Relaxed structures: C

In pure C, one C atom in 32 was replaced by B, N or O. All runs used one cell of 32 atoms, in which the atoms and the lattice relaxed.

B substituting for C in C (R-3m), 1 in 32, relaxed in rev-vdW-DF2 (VASP):
{"group": "R3m", "cell": {"a": 9.913, "c": 9.881}, "sites": [["B", "3a", 0, 0, 0.2097], ["C", "3a", 0, 0, 0.5405], ["C", "9b", 0.0004, 0.5002, 0.5418], ["C", "9b", 0.0836, 0.1672, 0.875], ["C", "9b", 0.0869, 0.1738, 0.2089], ["C", "9b", 0.1662, 0.0831, 0.5413], ["C", "9b", 0.1667, 0.3335, 0.5415], ["C", "9b", 0.167, 0.0835, 0.8748], ["C", "18c", 0.0011, 0.2498, 0.5413], ["C", "18c", 0.0013, 0.2527, 0.2086]]}

O substituting for C in C (R-3m), 1 in 32, relaxed in rev-vdW-DF2 (VASP):
{"group": "R3m", "cell": {"a": 9.861, "c": 9.895}, "sites": [["C", "3a", 0, 0, 0.5415], ["C", "9b", 0.0013, 0.5006, 0.5412], ["C", "9b", 0.0835, 0.167, 0.8754], ["C", "9b", 0.0867, 0.1735, 0.2079], ["C", "9b", 0.1666, 0.0833, 0.5426], ["C", "9b", 0.1669, 0.0834, 0.8757], ["C", "9b", 0.1669, 0.3338, 0.543], ["C", "18c", 0.0837, 0.4168, 0.2097], ["C", "18c", 0.0842, 0.417, 0.8752], ["O", "3a", 0, 0, 0.1916]]}

O substituting for C in C (R-3m), 1 in 32, relaxed in r2SCAN+rVV10 (VASP):
{"group": "R3m", "cell": {"a": 9.822, "c": 9.867}, "sites": [["C", "3a", 0, 0, 0.9163], ["C", "9b", 0.0013, 0.5007, 0.9163], ["C", "9b", 0.0835, 0.167, 0.2505], ["C", "9b", 0.0868, 0.1736, 0.5829], ["C", "9b", 0.1666, 0.0833, 0.9174], ["C", "9b", 0.1669, 0.0834, 0.2509], ["C", "9b", 0.1669, 0.3338, 0.9179], ["C", "18c", 0.0838, 0.4168, 0.5846], ["C", "18c", 0.0842, 0.417, 0.2502], ["O", "3a", 0, 0, 0.5675]]}
